Tetragonal Mg2Os2P from first principles

This crystal was built from Mg2Ru2P (P4/mbm) by replacing Ru by Os.

The geometry is from r2SCAN (our DFT code, 500 eV cutoff) under symmetry constraints. Values from the hybrid HSE06 (our DFT code), PBEsol (our DFT code) and the machine-learned potential PET-OMat-S follow a separate relaxation.

Computing times, on virtual CPUs of a shared AMD EPYC server
Method | k-points | One run
r2SCAN (our DFT code) | 5×5×7 | 38 s on 1 CPU
r2SCAN (VASP) | 5×5×7 | not given
PBEsol (our DFT code) | 5×5×7 | 19 s on 1 CPU
r2SCAN+SOC (our DFT code) | 5×5×7 | 49 s on 1 CPU
TM (VASP) | 5×5×7 | not given
HSE06 (our DFT code) | 5×5×7 | 39 s on 4 CPUs
HSEsol (our DFT code) | 5×5×7 | 41 s on 4 CPUs
PET-OMat-S | n/a | under 1 s on 1 CPU
One run is the wall time to compute the 10-atom cell from scratch, at fixed geometry with those k-points, plus any analysis of its bands, orbitals and charges, which differs between methods.

The formation energy's elemental references include orthorhombic P. HSE06 tends to make a metal's bands too wide and its moments too large, so a GGA is often nearer to measurement. The density of states is a broadened average over interpolated bands, and can be 20% or more from the value at the Fermi level itself.

The crystal is tetragonal (P4/mbm). Its primitive cell in POSCAR format:
Mg2Os2P
1.0
6.0164 0 0
0 6.0164 0
0 0 4.4367
Mg P Os
4 2 4
Direct
0.1646 0.6646 0
0.8354 0.3354 0
0.3354 0.1646 0
0.6646 0.8354 0
0 0 0.5
0.5 0.5 0.5
0.3534 0.8534 0.5
0.6466 0.1466 0.5
0.1466 0.3534 0.5
0.8534 0.6466 0.5

Property | Method and value
Formation energy (eV/atom) | r2SCAN gives −0.232, HSE06 gives −0.241, PBEsol gives −0.167, PET-OMat-S gives −0.168
Volume per atom (Å³) | r2SCAN gives 16.06, HSE06 gives 15.93, PBEsol gives 15.96, PET-OMat-S gives 16.39
Bulk modulus (GPa) | PBEsol gives 157, PET-OMat-S gives 144
Density of states at E_F (states/eV per atom) | r2SCAN gives 0.23, HSE06 gives 0.15, PBEsol gives 0.26
Shear modulus (GPa) | PBEsol gives 62, PET-OMat-S gives 50
Debye temperature from elasticity (K) | PBEsol gives 337, PET-OMat-S gives 304
Highest phonon at Γ (cm⁻¹) | PBEsol gives 426, PET-OMat-S gives 418

It has no band gap in r2SCAN, and the states at the Fermi level are mainly Os d. It has none in HSE06 or HSEsol either.

At 0 K, PBEsol finds no imaginary vibration at the zone centre.